Magnetic moments of Ca3VRuO7 (I4mm)

The starting structure is that of Sr3RuMnO7 (I4mm), with Mn replaced by V, and Sr replaced by Ca.

VASP relaxed the atoms and the lattice in PBE+U, with PBE PAW potentials (O, Ca_pv, V_pv, Ru_pv), a 520 eV cutoff, Gaussian smearing of 0.05 eV, U = 3.25 eV on V d and 4×4×4 k-points along the computed cell's own vectors. r2SCAN was run once at that geometry, with no U, from the same starting spins. The spins are collinear and spin–orbit coupling is left out, so no moment has an orbital part. An atom's moment is the part within a sphere round it, so the atoms' moments needn't add up to the cell's. In a test, such moments on V to Ni lay typically 0.2 to 0.4 μB from measured ordered moments. In a test, a search of spin orders like the one below ended with antiparallel spins for three in four known antiferromagnets, and with parallel ones for seven in eight ferromagnets.

Computing times, on virtual CPUs of a shared Intel Xeon server
Method | k-points | Work | Runs | Total CPU time
PBE+U (VASP) | 4×4×4 | 1 cell of 24 atoms, relaxed | 10 | 13 h
r2SCAN (VASP) | 4×4×4 | 1 cell of 24 atoms, fixed geometry | 1 | 2.6 h
A total includes any relaxation, mostly from another method's geometry, and further runs for band edges, spin states, other properties or references, whose cells and meshes can differ.

A machine-learned potential finds that the relaxed structure, once disturbed, distorts and gains about 50 meV per atom or more. In a metal, r2SCAN tends to overstate moments. The PBE+U formation energy is against the pure elements, each relaxed by the same method but with no U on V. It includes the fitted corrections of Wang et al. (2021) that the Materials Project uses: −0.687 eV for each O and −1.700 eV for each V. In a test on known compounds, such values lay typically 0.05 eV per atom from measured enthalpies, and over 0.18 in one case of ten. It doesn't show whether the crystal is stable against other compounds.

The crystal is tetragonal (I4mm). Its 24-atom cell in fractional coordinates:
a, b, c = 5.475, 5.475, 10.148 Å; α, β, γ = 74.35°, 90°, 90°
O 0.5 0.6974 0.6052
O 0.5 0.2963 0.4073
O 0.25 0.8485 0.803
O 0.75 0.8485 0.803
O 0.75 0.1497 0.2006
O 0.25 0.1497 0.2006
O 0.5 0.503 0.9941
O 0 0.1974 0.6052
O 0 0.7963 0.4073
O 0.75 0.3485 0.803
O 0.25 0.3485 0.803
O 0.25 0.6497 0.2006
O 0.75 0.6497 0.2006
O 0 0.003 0.9941
Ca 0.5 0.8134 0.3731
Ca 0.5 0.1829 0.6341
Ca 0.5 0.0096 0.9807
Ca 0 0.3134 0.3731
Ca 0 0.6829 0.6341
Ca 0 0.5096 0.9807
V 0.5 0.601 0.798
V 0 0.101 0.798
Ru 0.5 0.3999 0.2003
Ru 0 0.8999 0.2003

Spin moments in μB, in the same order of atoms:
PBE+U: −0.03 0.00 0.00 0.00 0.00 0.00 −0.02 0.03 0.00 0.00 0.00 0.00 0.00 0.02 0.00 0.00 0.00 0.00 0.00 0.00 0.97 −0.97 −0.01 0.01
r2SCAN: −0.03 −0.02 0.00 0.00 0.00 0.00 −0.05 0.03 0.02 0.00 0.00 0.00 0.00 0.05 0.00 0.00 0.00 0.00 0.00 0.00 0.84 −0.84 −0.81 0.82

Property | Method and value
Net spin moment of the 24-atom cell | PBE+U gives 0.00 μB, r2SCAN gives 0.00 μB
Formation energy | PBE+U gives −2.670 eV/atom
Volume | PBE+U gives 12.20 Å³ per atom

In PBE+U the state given has antiparallel spins that cancel, and no gap or one of under 0.1 eV. Its spins started with sizes of 3 μB on V and 2 μB on Ru. The cell was doubled to hold this order. The crystal was first relaxed from a start with parallel spins, and two other patterns of signs were then tried at that geometry. The lower lay 24 meV per atom of Ru or V below the first state, so it was relaxed in its turn and is the one given. The first had parallel spins, with a net moment of 1.63 μB for this cell. An order that wasn't tried may lie lower. The relaxation kept the symmetry of the atoms and their starting spins. Any distortions of under 0.02 Å were then averaged out. r2SCAN reached another spin state than PBE+U did.